Tetragonal Ga4AlSbAs4 from first principles

Ga4AlSbAs4 was built from Ga4AlPAs4 (I-4m2; itself made from GaAs by substitution) by replacing P by Sb.

PBEsol: plane-wave DFT (Quantum ESPRESSO), gave the structure
PBE0: hybrid DFT (VASP), at the PBEsol geometry
SevenNet-l3i5: machine-learned potential, relaxed for itself
r2SCAN+D3(BJ): meta-GGA DFT (VASP), relaxed for itself

Computing times, on virtual CPUs of a shared server
Method | k-points | One run
PBEsol (Quantum ESPRESSO) | 6×6×6 | 4.1 min on 8 CPUs
r2SCAN+D3(BJ) (VASP) | 6×6×6 | not given
PBE0 (VASP) | 3×3×3 | not given
SevenNet-l3i5 | n/a | under 1 s on 1 CPU
One run is the wall time to compute the 10-atom cell from scratch, at fixed geometry with those k-points, plus any analysis of its bands, orbitals and charges, which differs between methods.

Tetragonal, I-4m2 (No. 119), with a = 4.076 Å, c = 28.665 Å
Al 2a (0, 0, 0)
Sb 2d (1/2, 0, 1/4)
Ga 4e (0, 0, 0.4028), 4e (0, 0, 0.1943)
As 4f (1/2, 0, 0.0485), 4f (0, 1/2, 0.1458)

Al has 4 As at 2.47 Å.

Property | Method and value
Band gap (eV) | PBEsol gives 0.36, PBE0 gives 1.83, r2SCAN+D3(BJ) gives 0.89
Formation energy (eV/atom) | PBEsol gives −0.278, SevenNet-l3i5 gives −0.325
Volume per atom (Å³) | PBEsol gives 23.81, SevenNet-l3i5 gives 24.89, r2SCAN+D3(BJ) gives 23.63
Bulk modulus (GPa) | SevenNet-l3i5 gives 58
Harmonic-mean electron mass (m_e) | PBEsol gives 0.030, r2SCAN+D3(BJ) gives 0.065
Harmonic-mean hole mass (m_e) | PBEsol gives 0.07, r2SCAN+D3(BJ) gives 0.14

In PBEsol the gap is direct; the valence edge is mainly As p and Sb p; the conduction edge is mainly Ga s and As s.

At 0 K, SevenNet-l3i5 finds no imaginary vibration in a supercell of 40 atoms.